Relaxed structures: C14H18Br2At2N2

Hydrostatic pressure was applied to C14H18Br2At2N2. The atoms and the lattice relaxed at each pressure.

C14H18Br2At2N2 (P-1), relaxed in r2SCAN:
{"group": "P-1", "cell": {"a": 7.727, "b": 8.402, "c": 8.779, "alpha": 100.33, "beta": 99.7, "gamma": 111.14}, "sites": [["At", "1b", 0, 0, 0.5], ["At", "1h", 0.5, 0.5, 0.5], ["Br", "2i", 0.13, 0.8252, 0.7046], ["C", "2i", 0.2159, 0.4765, 0.9174], ["C", "2i", 0.2399, 0.3315, 0.955], ["C", "2i", 0.2625, 0.6259, 0.0397], ["C", "2i", 0.3119, 0.3384, 0.1134], ["C", "2i", 0.3337, 0.6289, 0.1971], ["C", "2i", 0.3364, 0.1824, 0.1554], ["C", "2i", 0.3824, 0.7875, 0.3304], ["H", "2i", 0.161, 0.4733, 0.7943], ["H", "2i", 0.2038, 0.2115, 0.8635], ["H", "2i", 0.2434, 0.7408, 0.0147], ["H", "2i", 0.2509, 0.1382, 0.2388], ["H", "2i", 0.2895, 0.0751, 0.0474], ["H", "2i", 0.3034, 0.7538, 0.4203], ["H", "2i", 0.3477, 0.887, 0.2843], ["H", "2i", 0.4647, 0.1544, 0.6094], ["H", "2i", 0.4858, 0.2139, 0.213], ["N", "2i", 0.3588, 0.4864, 0.2305]]}

C14H18Br2At2N2 (P-1), relaxed in r2SCAN+rVV10:
{"group": "P-1", "cell": {"a": 7.474, "b": 8.145, "c": 8.699, "alpha": 100.71, "beta": 99.49, "gamma": 113.26}, "sites": [["At", "1b", 0, 0, 0.5], ["At", "1h", 0.5, 0.5, 0.5], ["Br", "2i", 0.1212, 0.8077, 0.6951], ["C", "2i", 0.2124, 0.4728, 0.9109], ["C", "2i", 0.2354, 0.3229, 0.9473], ["C", "2i", 0.2597, 0.6276, 0.0366], ["C", "2i", 0.308, 0.3305, 0.1075], ["C", "2i", 0.3308, 0.631, 0.1958], ["C", "2i", 0.3319, 0.1692, 0.1475], ["C", "2i", 0.3778, 0.7937, 0.3333], ["H", "2i", 0.1571, 0.4691, 0.7861], ["H", "2i", 0.1992, 0.1984, 0.8533], ["H", "2i", 0.2401, 0.7462, 0.0132], ["H", "2i", 0.2405, 0.1191, 0.2299], ["H", "2i", 0.2831, 0.0575, 0.0365], ["H", "2i", 0.2905, 0.7516, 0.4203], ["H", "2i", 0.3434, 0.8968, 0.2886], ["H", "2i", 0.4624, 0.1408, 0.6011], ["H", "2i", 0.4888, 0.2067, 0.2077], ["N", "2i", 0.3563, 0.4841, 0.2278]]}

C14H18Br2At2N2 (P-1), relaxed in HSE06:
{"group": "P-1", "cell": {"a": 8.215, "b": 8.795, "c": 8.8, "alpha": 100.08, "beta": 106.65, "gamma": 100.82}, "sites": [["At", "1c", 0, 0.5, 0], ["At", "1h", 0.5, 0.5, 0.5], ["Br", "2i", 0.1653, 0.7191, 0.8652], ["C", "2i", 0.2115, 0.9238, 0.4814], ["C", "2i", 0.2373, 0.9632, 0.3436], ["C", "2i", 0.2599, 0.0425, 0.6232], ["C", "2i", 0.3119, 0.1204, 0.3497], ["C", "2i", 0.3347, 0.1983, 0.6256], ["C", "2i", 0.3384, 0.1646, 0.2012], ["C", "2i", 0.3882, 0.3274, 0.7777], ["H", "2i", 0.1537, 0.8017, 0.4789], ["H", "2i", 0.2006, 0.8741, 0.2298], ["H", "2i", 0.2401, 0.0155, 0.7328], ["H", "2i", 0.2638, 0.2506, 0.1655], ["H", "2i", 0.2939, 0.0586, 0.1005], ["H", "2i", 0.3235, 0.4234, 0.7579], ["H", "2i", 0.3543, 0.2795, 0.8736], ["H", "2i", 0.4704, 0.6204, 0.1785], ["H", "2i", 0.4763, 0.2187, 0.222], ["N", "2i", 0.36, 0.2339, 0.4898]]}

C14H18Br2At2N2 (P-1), at 1.5 GPa, relaxed in r2SCAN:
{"group": "P-1", "cell": {"a": 7.258, "b": 8.016, "c": 8.702, "alpha": 100.78, "beta": 100.72, "gamma": 113.93}, "sites": [["At", "1b", 0, 0, 0.5], ["At", "1h", 0.5, 0.5, 0.5], ["Br", "2i", 0.1293, 0.804, 0.6906], ["C", "2i", 0.2113, 0.4722, 0.9052], ["C", "2i", 0.2272, 0.3174, 0.9422], ["C", "2i", 0.2609, 0.6302, 0.0323], ["C", "2i", 0.2974, 0.3242, 0.1039], ["C", "2i", 0.3148, 0.158, 0.1439], ["C", "2i", 0.3272, 0.6316, 0.193], ["C", "2i", 0.3708, 0.795, 0.3319], ["H", "2i", 0.1586, 0.469, 0.7791], ["H", "2i", 0.1882, 0.1898, 0.8477], ["H", "2i", 0.219, 0.1088, 0.2245], ["H", "2i", 0.2453, 0.7522, 0.0085], ["H", "2i", 0.2602, 0.0429, 0.0316], ["H", "2i", 0.2782, 0.7469, 0.4147], ["H", "2i", 0.3338, 0.8986, 0.2871], ["H", "2i", 0.4635, 0.1337, 0.5965], ["H", "2i", 0.4771, 0.1946, 0.2071], ["N", "2i", 0.3489, 0.4812, 0.2256]]}

C14H18Br2At2N2 (P-1), at 1.5 GPa, relaxed in PBEsol:
{"group": "P-1", "cell": {"a": 7.16, "b": 7.961, "c": 8.578, "alpha": 101.19, "beta": 99.92, "gamma": 113.32}, "sites": [["At", "1b", 0, 0, 0.5], ["At", "1h", 0.5, 0.5, 0.5], ["Br", "2i", 0.1258, 0.8003, 0.6893], ["C", "2i", 0.2089, 0.469, 0.9014], ["C", "2i", 0.2275, 0.3138, 0.939], ["C", "2i", 0.2582, 0.6289, 0.0297], ["C", "2i", 0.299, 0.3218, 0.1029], ["C", "2i", 0.3186, 0.1562, 0.1446], ["C", "2i", 0.3274, 0.6321, 0.1926], ["C", "2i", 0.376, 0.798, 0.3331], ["H", "2i", 0.1543, 0.4649, 0.7726], ["H", "2i", 0.1882, 0.1836, 0.8425], ["H", "2i", 0.2212, 0.1077, 0.2284], ["H", "2i", 0.241, 0.7522, 0.005], ["H", "2i", 0.265, 0.0387, 0.0304], ["H", "2i", 0.2858, 0.7539, 0.4224], ["H", "2i", 0.3392, 0.9047, 0.289], ["H", "2i", 0.4546, 0.1331, 0.5982], ["H", "2i", 0.4835, 0.1929, 0.2085], ["N", "2i", 0.3499, 0.4806, 0.2252]]}

C14H18Br2At2N2 (P-1), at 1.5 GPa, relaxed in HSE06:
{"group": "P-1", "cell": {"a": 7.428, "b": 8.095, "c": 8.731, "alpha": 100.59, "beta": 101.41, "gamma": 112.95}, "sites": [["At", "1b", 0, 0, 0.5], ["At", "1h", 0.5, 0.5, 0.5], ["Br", "2i", 0.1296, 0.8085, 0.6911], ["C", "2i", 0.2114, 0.4717, 0.9086], ["C", "2i", 0.2296, 0.3195, 0.9459], ["C", "2i", 0.2602, 0.6273, 0.0346], ["C", "2i", 0.2999, 0.3266, 0.1073], ["C", "2i", 0.3189, 0.1628, 0.1481], ["C", "2i", 0.3277, 0.6288, 0.1946], ["C", "2i", 0.3733, 0.7914, 0.3323], ["H", "2i", 0.1582, 0.4688, 0.7829], ["H", "2i", 0.1911, 0.1938, 0.8517], ["H", "2i", 0.2268, 0.1152, 0.2284], ["H", "2i", 0.244, 0.7476, 0.0101], ["H", "2i", 0.2655, 0.0494, 0.0365], ["H", "2i", 0.2853, 0.7474, 0.416], ["H", "2i", 0.336, 0.8936, 0.2865], ["H", "2i", 0.465, 0.1404, 0.5979], ["H", "2i", 0.4771, 0.1973, 0.2109], ["N", "2i", 0.3503, 0.4809, 0.2277]]}

C14H18Br2At2N2 (P-1), at 3 GPa, relaxed in r2SCAN:
{"group": "P-1", "cell": {"a": 6.98, "b": 7.878, "c": 8.747, "alpha": 100.6, "beta": 103.17, "gamma": 115.1}, "sites": [["At", "1b", 0, 0, 0.5], ["At", "1h", 0.5, 0.5, 0.5], ["Br", "2i", 0.148, 0.8088, 0.6918], ["C", "2i", 0.2193, 0.4819, 0.9008], ["C", "2i", 0.2215, 0.3188, 0.9357], ["C", "2i", 0.268, 0.6413, 0.0302], ["C", "2i", 0.2817, 0.3199, 0.0982], ["C", "2i", 0.2872, 0.146, 0.1364], ["C", "2i", 0.3207, 0.6353, 0.1913], ["C", "2i", 0.3521, 0.7936, 0.3316], ["H", "2i", 0.1773, 0.4839, 0.7741], ["H", "2i", 0.1825, 0.1899, 0.8393], ["H", "2i", 0.1847, 0.0976, 0.2133], ["H", "2i", 0.2224, 0.0267, 0.0215], ["H", "2i", 0.2448, 0.7302, 0.4019], ["H", "2i", 0.2609, 0.7692, 0.0081], ["H", "2i", 0.3113, 0.8979, 0.2868], ["H", "2i", 0.4582, 0.1807, 0.2046], ["H", "2i", 0.4747, 0.1259, 0.5826], ["N", "2i", 0.3355, 0.479, 0.2227]]}

C14H18Br2At2N2 (P-1), at 3 GPa, relaxed in PBEsol:
{"group": "P-1", "cell": {"a": 6.883, "b": 7.812, "c": 8.629, "alpha": 100.83, "beta": 102.33, "gamma": 114.98}, "sites": [["At", "1b", 0, 0, 0.5], ["At", "1h", 0.5, 0.5, 0.5], ["Br", "2i", 0.1411, 0.8033, 0.6897], ["C", "2i", 0.2169, 0.4773, 0.8964], ["C", "2i", 0.2225, 0.3142, 0.9329], ["C", "2i", 0.2644, 0.6384, 0.027], ["C", "2i", 0.2851, 0.3171, 0.0978], ["C", "2i", 0.2924, 0.1436, 0.1378], ["C", "2i", 0.3208, 0.635, 0.1905], ["C", "2i", 0.3553, 0.7956, 0.3325], ["H", "2i", 0.1719, 0.4777, 0.7667], ["H", "2i", 0.1834, 0.1821, 0.835], ["H", "2i", 0.1868, 0.0945, 0.2171], ["H", "2i", 0.2288, 0.0218, 0.0212], ["H", "2i", 0.2491, 0.7339, 0.4084], ["H", "2i", 0.2538, 0.7671, 0.0031], ["H", "2i", 0.3139, 0.9026, 0.2884], ["H", "2i", 0.4667, 0.1796, 0.2075], ["H", "2i", 0.4671, 0.1238, 0.5832], ["N", "2i", 0.3378, 0.4783, 0.2225]]}

C14H18Br2At2N2 (P-1), at 4.5 GPa, relaxed in r2SCAN:
{"group": "P-1", "cell": {"a": 6.821, "b": 7.778, "c": 8.669, "alpha": 100.74, "beta": 103.03, "gamma": 115.59}, "sites": [["At", "1b", 0, 0, 0.5], ["At", "1h", 0.5, 0.5, 0.5], ["Br", "2i", 0.1509, 0.8079, 0.6917], ["C", "2i", 0.2189, 0.3184, 0.9318], ["C", "2i", 0.2213, 0.4852, 0.8977], ["C", "2i", 0.2709, 0.6465, 0.029], ["C", "2i", 0.2776, 0.3182, 0.0953], ["C", "2i", 0.2808, 0.1412, 0.1325], ["C", "2i", 0.3199, 0.6384, 0.1906], ["C", "2i", 0.3483, 0.796, 0.3326], ["H", "2i", 0.1758, 0.0916, 0.21], ["H", "2i", 0.1795, 0.1879, 0.8343], ["H", "2i", 0.182, 0.4882, 0.7703], ["H", "2i", 0.2135, 0.0199, 0.0162], ["H", "2i", 0.2335, 0.7278, 0.3994], ["H", "2i", 0.2674, 0.7777, 0.0079], ["H", "2i", 0.3102, 0.9037, 0.2892], ["H", "2i", 0.456, 0.1769, 0.2012], ["H", "2i", 0.476, 0.1236, 0.5778], ["N", "2i", 0.3323, 0.4792, 0.2215]]}

C14H18Br2At2N2 (P-1), at 4.5 GPa, relaxed in PBEsol:
{"group": "P-1", "cell": {"a": 6.719, "b": 7.711, "c": 8.571, "alpha": 100.89, "beta": 102.47, "gamma": 115.63}, "sites": [["At", "1b", 0, 0, 0.5], ["At", "1h", 0.5, 0.5, 0.5], ["Br", "2i", 0.1458, 0.8029, 0.6898], ["C", "2i", 0.2197, 0.4814, 0.8936], ["C", "2i", 0.2204, 0.3142, 0.9291], ["C", "2i", 0.2678, 0.6443, 0.0258], ["C", "2i", 0.28, 0.3153, 0.0947], ["C", "2i", 0.284, 0.1383, 0.1336], ["C", "2i", 0.3196, 0.6381, 0.1897], ["C", "2i", 0.35, 0.7975, 0.3333], ["H", "2i", 0.1744, 0.088, 0.2126], ["H", "2i", 0.1786, 0.4835, 0.7632], ["H", "2i", 0.1817, 0.1808, 0.8302], ["H", "2i", 0.2173, 0.0145, 0.0153], ["H", "2i", 0.2366, 0.7296, 0.4055], ["H", "2i", 0.2609, 0.7764, 0.003], ["H", "2i", 0.3089, 0.9068, 0.2902], ["H", "2i", 0.4629, 0.1748, 0.2047], ["H", "2i", 0.4687, 0.1199, 0.5779], ["N", "2i", 0.334, 0.4783, 0.2212]]}

C14H18Br2At2N2 (P-1), at 4.5 GPa, relaxed in r2SCAN+rVV10:
{"group": "P-1", "cell": {"a": 6.73, "b": 7.71, "c": 8.621, "alpha": 67.56, "beta": 77.14, "gamma": 64.33}, "sites": [["At", "1b", 0, 0, 0.5], ["At", "1g", 0, 0.5, 0.5], ["Br", "2i", 0.3447, 0.8074, 0.3081], ["C", "2i", 0.0416, 0.6828, 0.0937], ["C", "2i", 0.1003, 0.6821, 0.9295], ["C", "2i", 0.1391, 0.139, 0.8691], ["C", "2i", 0.2642, 0.5134, 0.8956], ["C", "2i", 0.3202, 0.3602, 0.19], ["C", "2i", 0.3767, 0.3508, 0.0279], ["C", "2i", 0.451, 0.2035, 0.333], ["H", "2i", 0.0082, 0.8135, 0.8314], ["H", "2i", 0.0825, 0.0885, 0.7911], ["H", "2i", 0.193, 0.0166, 0.9865], ["H", "2i", 0.2805, 0.1758, 0.8], ["H", "2i", 0.3055, 0.5098, 0.7675], ["H", "2i", 0.3545, 0.1229, 0.4254], ["H", "2i", 0.4026, 0.9061, 0.7098], ["H", "2i", 0.4887, 0.7822, 0.9926], ["H", "2i", 0.4991, 0.2752, 0.3977], ["N", "2i", 0.1483, 0.5208, 0.2207]]}
